Relaxed structures: Cu2FeSnS4

In Cu2FeSnS4, one Sn atom in 4 was replaced by Al or Ga. All runs used one cell of 32 atoms, in which the atoms and the lattice relaxed.

Al substituting for Sn in Cu2FeSnS4 (Fmm2), 1 in 4, spin-polarized, relaxed in PBEsol:
{"group": "Imm2", "cell": {"a": 7.527, "b": 15.106, "c": 10.508}, "sites": [["Al", "2a", 0, 0, 0.502], ["Cu", "8e", 0.2456, 0.1233, 0.2546], ["Cu", "8e", 0.2484, 0.1238, 0.7457], ["Fe", "2a", 0, 0, 0.9983], ["Fe", "2b", 0, 0.5, 0.0016], ["Fe", "4d", 0, 0.2487, 0.4984], ["S", "4c", 0.2293, 0, 0.1326], ["S", "4c", 0.2481, 0.5, 0.1237], ["S", "4d", 0, 0.1151, 0.8658], ["S", "4d", 0, 0.1243, 0.3784], ["S", "4d", 0, 0.3645, 0.3635], ["S", "4d", 0, 0.3856, 0.8675], ["S", "8e", 0.2293, 0.2522, 0.6347], ["Sn", "2b", 0, 0.5, 0.4974], ["Sn", "4d", 0, 0.2498, 0.0002]]}

Ga substituting for Sn in Cu2FeSnS4 (Fmm2), 1 in 4, spin-polarized, relaxed in PBEsol:
{"group": "Imm2", "cell": {"a": 7.529, "b": 15.107, "c": 10.512}, "sites": [["Cu", "8e", 0.2458, 0.1238, 0.2542], ["Cu", "8e", 0.2489, 0.1237, 0.7462], ["Fe", "2a", 0, 0, 0.9986], ["Fe", "2b", 0, 0.5, 0.0018], ["Fe", "4d", 0, 0.2485, 0.4982], ["Ga", "2a", 0, 0, 0.5017], ["S", "4c", 0.2294, 0, 0.133], ["S", "4c", 0.2454, 0.5, 0.125], ["S", "4d", 0, 0.1152, 0.8659], ["S", "4d", 0, 0.1256, 0.3767], ["S", "4d", 0, 0.3644, 0.3641], ["S", "4d", 0, 0.3855, 0.8674], ["S", "8e", 0.2291, 0.2518, 0.6344], ["Sn", "2b", 0, 0.5, 0.4978], ["Sn", "4d", 0, 0.2499, 0.0002]]}
